Crystal record: NaZn2AlSe4 (Aem2)

NaZn2AlSe4 was built from NaMg2AlSe4 (I-42m) by replacing Mg by Zn, then rearranging the Na and Zn atoms into a pattern of space group Aem2.

Method
VASP relaxed the cell in PBEsol, with PBE PAW potentials (Na_pv, Al, Zn, Se), a 450 eV cutoff, Gaussian smearing of 0.02 eV. That geometry also served for the hybrid HSE06 (VASP). A copy was also relaxed with the machine-learned potential PET-OMAD-S.

Computing times, on virtual CPUs of a shared Intel Xeon server
Method | k-points | One run
PBEsol (VASP) | 4×4×3 | not given
r2SCAN (GPAW) | 4×4×3 | 13 min on 6 CPUs
r2SCANh (VASP) | 2×2×2 | not given
HSE06 (VASP) | 2×2×2 | not given
PET-OMAD-S | n/a | under 1 s on 1 CPU
One run is the wall time to compute the 16-atom cell from scratch, at fixed geometry with those k-points, plus any analysis of its bands, orbitals and charges, which differs between methods.

Structure
The crystal is orthorhombic (Aem2). Its primitive cell in POSCAR format:
NaZn2AlSe4
1.0
-2.819 2.819 5.9803
2.819 -2.819 5.9803
5.7784 5.7784 0
Zn Na Al Se
4 2 2 8
Direct
0.9999 0.9999 0.998
0.4999 0.4999 0.502
0.5051 0.0051 0.75
0.0051 0.5051 0.75
0.0004 0.5004 0.25
0.5004 0.0004 0.25
0.5 0.5 0.99
0 0 0.51
0.1383 0.6302 0.979
0.6383 0.1302 0.521
0.0962 0.0962 0.2596
0.6299 0.6299 0.751
0.6302 0.1383 0.979
0.1302 0.6383 0.521
0.5962 0.5962 0.2404
0.1299 0.1299 0.749

Properties
Band gap (eV): PBEsol gives 1.08, HSE06 gives 2.21
Formation energy (eV/atom): PBEsol gives −0.764, PET-OMAD-S gives −0.768
Volume per atom (Å³): PBEsol gives 24.35, PET-OMAD-S gives 24.36
Harmonic-mean electron mass (m_e): PBEsol gives 0.151

In PBEsol the gap is nearly direct in this ordered cell; the valence edge is mainly Se p; the conduction edge is mainly Se s and Zn s.

Stability
At 0 K, PET-OMAD-S finds it unstable against strain. In PBEsol another ordering, of space group Fmm2, lies 18 meV/atom lower.